Relaxed structures: In2Ga5As6Sb

In In2Ga5As6Sb, every As atom was replaced by N or P. Each began in the structure of In2Ga5As6Sb, and the atoms and the lattice relaxed within its symmetry.

In2Ga5As6Sb (R3m), relaxed in PBEsol (VASP):
{"group": "R3m", "cell": {"a": 4.138, "c": 71.099}, "sites": [["As", "3a", 0, 0, 0.1083], ["As", "3a", 0, 0, 0.2496], ["As", "3a", 0, 0, 0.3965], ["As", "3a", 0, 0, 0.5378], ["As", "3a", 0, 0, 0.8203], ["As", "3a", 0, 0, 0.9616], ["Ga", "3a", 0, 0, 0.1429], ["Ga", "3a", 0, 0, 0.2841], ["Ga", "3a", 0, 0, 0.4309], ["Ga", "3a", 0, 0, 0.5722], ["Ga", "3a", 0, 0, 0.996], ["In", "3a", 0, 0, 0.716], ["In", "3a", 0, 0, 0.8573], ["Sb", "3a", 0, 0, 0.6765]]}

In2Ga5N6Sb (R3m), relaxed in PBEsol (VASP):
{"group": "R3m", "cell": {"a": 3.271, "c": 65.67}, "sites": [["Ga", "3a", 0, 0, 0.1466], ["Ga", "3a", 0, 0, 0.2708], ["Ga", "3a", 0, 0, 0.4408], ["Ga", "3a", 0, 0, 0.565], ["Ga", "3a", 0, 0, 0.9771], ["In", "3a", 0, 0, 0.7311], ["In", "3a", 0, 0, 0.8557], ["N", "3a", 0, 0, 0.1171], ["N", "3a", 0, 0, 0.2413], ["N", "3a", 0, 0, 0.4117], ["N", "3a", 0, 0, 0.5359], ["N", "3a", 0, 0, 0.8228], ["N", "3a", 0, 0, 0.9468], ["Sb", "3a", 0, 0, 0.6873]]}

In2Ga5P6Sb (R3m), relaxed in PBEsol (VASP):
{"group": "R3m", "cell": {"a": 4.001, "c": 68.847}, "sites": [["Ga", "3a", 0, 0, 0.1433], ["Ga", "3a", 0, 0, 0.2832], ["Ga", "3a", 0, 0, 0.4319], ["Ga", "3a", 0, 0, 0.5718], ["Ga", "3a", 0, 0, 0.9944], ["In", "3a", 0, 0, 0.7173], ["In", "3a", 0, 0, 0.8574], ["P", "3a", 0, 0, 0.1089], ["P", "3a", 0, 0, 0.2489], ["P", "3a", 0, 0, 0.3977], ["P", "3a", 0, 0, 0.5377], ["P", "3a", 0, 0, 0.8204], ["P", "3a", 0, 0, 0.9604], ["Sb", "3a", 0, 0, 0.6767]]}

In2Ga5P6Sb (R3m), held on the lattice of In2Ga5As6Sb, relaxed in r2SCAN (VASP):
{"group": "R3m", "cell": {"a": 4.147, "c": 71.261}, "sites": [["Ga", "3a", 0, 0, 0.1431], ["Ga", "3a", 0, 0, 0.2832], ["Ga", "3a", 0, 0, 0.4315], ["Ga", "3a", 0, 0, 0.5716], ["Ga", "3a", 0, 0, 0.9947], ["In", "3a", 0, 0, 0.7175], ["In", "3a", 0, 0, 0.8576], ["P", "3a", 0, 0, 0.109], ["P", "3a", 0, 0, 0.2491], ["P", "3a", 0, 0, 0.3975], ["P", "3a", 0, 0, 0.5376], ["P", "3a", 0, 0, 0.8206], ["P", "3a", 0, 0, 0.9608], ["Sb", "3a", 0, 0, 0.6763]]}

In2Ga5P6Sb (R3m), held on the lattice of In2Ga5As6Sb, relaxed in PBEsol (VASP):
{"group": "R3m", "cell": {"a": 4.138, "c": 71.095}, "sites": [["Ga", "3a", 0, 0, 0.0056], ["Ga", "3a", 0, 0, 0.4284], ["Ga", "3a", 0, 0, 0.5682], ["Ga", "3a", 0, 0, 0.7169], ["Ga", "3a", 0, 0, 0.8567], ["In", "3a", 0, 0, 0.1424], ["In", "3a", 0, 0, 0.2824], ["P", "3a", 0, 0, 0.0394], ["P", "3a", 0, 0, 0.1794], ["P", "3a", 0, 0, 0.4624], ["P", "3a", 0, 0, 0.6024], ["P", "3a", 0, 0, 0.751], ["P", "3a", 0, 0, 0.891], ["Sb", "3a", 0, 0, 0.3236]]}
